Relaxed structures: Ba3ZrTi2O9

In Ba3ZrTi2O9, every Ti atom was replaced by Sn, Hf or Pb. Each began in the structure of Ba3ZrTi2O9, and the atoms and the lattice relaxed within its symmetry.

Ba3ZrTi2O9 (Pmm2), unstable to distortion according to a learned potential, relaxed in PBE (VASP):
{"group": "Pmm2", "cell": {"a": 4.098, "b": 12.151, "c": 4.209}, "sites": [["Ba", "1b", 0, 0.5, 0.0178], ["Ba", "2g", 0, 0.1751, 0.0089], ["O", "1a", 0, 0, 0.4899], ["O", "1c", 0.5, 0, 0.9933], ["O", "1d", 0.5, 0.5, 0.4789], ["O", "2g", 0, 0.337, 0.4899], ["O", "2h", 0.5, 0.1765, 0.4839], ["O", "2h", 0.5, 0.3372, 0.9648], ["Ti", "2h", 0.5, 0.3374, 0.5329], ["Zr", "1c", 0.5, 0, 0.4993]]}

Ba3ZrSn2O9 (P4/mmm), relaxed in PBE (VASP):
{"group": "P4/mmm", "cell": {"a": 4.204, "c": 12.536}, "sites": [["Ba", "1a", 0, 0, 0], ["Ba", "2g", 0, 0, 0.3309], ["O", "1c", 0.5, 0.5, 0], ["O", "2e", 0, 0.5, 0.5], ["O", "2h", 0.5, 0.5, 0.3317], ["O", "4i", 0, 0.5, 0.1666], ["Sn", "2h", 0.5, 0.5, 0.1661], ["Zr", "1d", 0.5, 0.5, 0.5]]}

Ba3ZrHf2O9 (P4/mmm), relaxed in PBE (VASP):
{"group": "P4/mmm", "cell": {"a": 4.204, "c": 12.616}, "sites": [["Ba", "1a", 0, 0, 0], ["Ba", "2g", 0, 0, 0.3323], ["Hf", "2h", 0.5, 0.5, 0.166], ["O", "1c", 0.5, 0.5, 0], ["O", "2e", 0, 0.5, 0.5], ["O", "2h", 0.5, 0.5, 0.3318], ["O", "4i", 0, 0.5, 0.1661], ["Zr", "1d", 0.5, 0.5, 0.5]]}

Ba3ZrPb2O9 (P4/mmm), relaxed in PBE (VASP):
{"group": "P4/mmm", "cell": {"a": 4.305, "c": 12.889}, "sites": [["Ba", "1a", 0, 0, 0], ["Ba", "2g", 0, 0, 0.3357], ["O", "1c", 0.5, 0.5, 0], ["O", "2e", 0, 0.5, 0.5], ["O", "2h", 0.5, 0.5, 0.3393], ["O", "4i", 0, 0.5, 0.1705], ["Pb", "2h", 0.5, 0.5, 0.1694], ["Zr", "1d", 0.5, 0.5, 0.5]]}

Ba3ZrSn2O9 (Pmmm), held on the lattice of Ba3ZrTi2O9, relaxed in PBE (VASP):
{"group": "Pmmm", "cell": {"a": 4.098, "b": 4.209, "c": 12.151}, "sites": [["Ba", "1c", 0, 0, 0.5], ["Ba", "2q", 0, 0, 0.1689], ["O", "1b", 0.5, 0, 0], ["O", "1e", 0, 0.5, 0], ["O", "1h", 0.5, 0.5, 0.5], ["O", "2r", 0, 0.5, 0.3337], ["O", "2s", 0.5, 0, 0.3337], ["O", "2t", 0.5, 0.5, 0.1686], ["Sn", "2t", 0.5, 0.5, 0.3343], ["Zr", "1f", 0.5, 0.5, 0]]}
